Crystal record: Hf2Ir2Co2InAl (P-4m2)

The starting structure is a calculated one from the Open Quantum Materials Database.

We optimised the atoms and lattice with plane-wave PBEsol in VASP, keeping the symmetry. For comparison we relaxed it with the machine-learned potential PET-OMat-S.

Computing times, on virtual CPUs of a shared Intel Xeon server
Method | k-points | One run
PBEsol (VASP) | 9×9×6 | not given
MS0 (VASP) | 9×9×6 | not given
SCAN (GPAW) | 9×9×6 | 7 min on 8 CPUs
PET-OMat-S | n/a | under 1 s on 1 CPU
PBEsol+DMFT (w2dynamics) | 10×10×6 | not given
One run is the wall time to compute the 8-atom cell from scratch, at fixed geometry with those k-points, plus any analysis of its bands, orbitals and charges, which differs between methods. DMFT's k-points and times are for primitive cells, which can have fewer atoms, and one run covers its bands and all the iterations of its loop.

The anisotropy is the energy with the spins across an axis, as a mean over such directions, less that with them along it. Here that axis is the crystal's main axis of symmetry. It is the spin-orbit part alone, with no dipolar or shape energy, for a perfectly ordered crystal at 0 K, from the magnetic force theorem on a finer k-mesh than the one listed (in the first method, 15×15×10). In tests on 17 metals, PBEsol gave the measured sign for 16, but came within a factor of two for only 10. The spins were started parallel, and another order may lie lower.

The crystal is tetragonal (P-4m2). Its primitive cell in JSON:
{"lattice_angstrom": [[4.3945, 0.0, 0.0], [0.0, 4.3945, 0.0], [0.0, 0.0, 6.275]], "species": ["Al", "Co", "Co", "In", "Hf", "Hf", "Ir", "Ir"], "fractional": [[0.0, 0.0, 0.5], [0.0, 0.5, 0.2598], [0.5, 0.0, 0.7402], [0.5, 0.5, 0.0], [0.0, 0.0, 0.0], [0.5, 0.5, 0.5], [0.0, 0.5, 0.7377], [0.5, 0.0, 0.2623]]}

Property | PBEsol | PET-OMat-S
Formation energy (eV/atom) | −0.642 | −0.634
Spin moment per atom (μB) | 0.25 | n/a
Volume per atom (Å³) | 15.15 | 15.71
Magnetocrystalline anisotropy (positive for an easy axis), in meV/atom | −0.037 | n/a

It has no band gap in PBEsol, and the states at the Fermi level are mainly Co d and Ir d. Dynamical mean-field theory (PBEsol+DMFT in w2dynamics; U = 7.3 eV and J = 0.88 eV on Co d) describes the paramagnet at 600 K. Such results depend on U and J. The paramagnet is a metal whose quasiparticles are damped, so its mass enhancement is rough. It has a mass enhancement of 2.3 and unscreened d moments of up to 0.7 μB.

At 0 K, PET-OMat-S finds no imaginary vibration in a supercell of 64 atoms.